Monoclinic TiBiFe2O6 from first principles

This crystal was built from ScBiFe2O6 (C2/m; itself made from BiFeO3 by substitution) by replacing Sc by Ti.

The geometry is from PBEsol (VASP, 520 eV cutoff) under symmetry constraints. Single-point runs followed with r2SCAN (VASP).

Computing times, on virtual CPUs of a shared server
Method | k-points | Work | Runs | Total CPU time
PBEsol (VASP) | 8×8×4 | 5 cells of 10 atoms, relaxed | 80 | 19 h
r2SCAN (VASP) | 8×8×4 | 5 cells of 10 atoms, fixed geometry | 18 | 2.6 h
This crystal was computed as one of a series. A total includes any relaxation, mostly from another method's geometry, and further runs for band edges, spin states, other properties or references, whose cells and meshes can differ.

An atom moved by 1.1 Å as the cell relaxed, so its bonds may not be those that it was built with. The cell's proportions changed by 88% as it relaxed. A machine-learned potential finds that this structure, once disturbed, distorts and gains at least 442 meV per atom. The density of states is a broadened average over interpolated bands, and can be 20% or more from the value at the Fermi level itself. PBEsol often misses the gap of magnetic compounds like this one. Bulk TiBiFe2O6 was computed with parallel spins. At its relaxed geometry under PBEsol, one antiparallel start ends about 185 meV per magnetic atom lower, so the moment, gap and stability given are not the ground state's.

Method | Formation energy (eV/atom) | Spin moment per atom (μB) | Volume per atom (Å³) | Density of states at E_F (states/eV per atom)
PBEsol | −1.452 | 0.41 | 12.01 | 0.50
r2SCAN | n/a | 0.53 | n/a | 0.18

It has no band gap in PBEsol, and the states at the Fermi level are mainly Fe d. The machine-learned potential MACE-MPA-0 has no result, as it relaxes the crystal to another structure.

The crystal is monoclinic, C2/m (No. 12), with a = 6.605 Å, b = 6.180 Å, c = 6.605 Å, β = 117.0°. Its sites are O 8j (0.286, 0.204, 0.283), 2b (0, 1/2, 0), 2c (0, 0, 1/2); Ti 2d (0, 1/2, 1/2); Fe 4i (0.246, 0, 0.742); Bi 2a (0, 0, 0).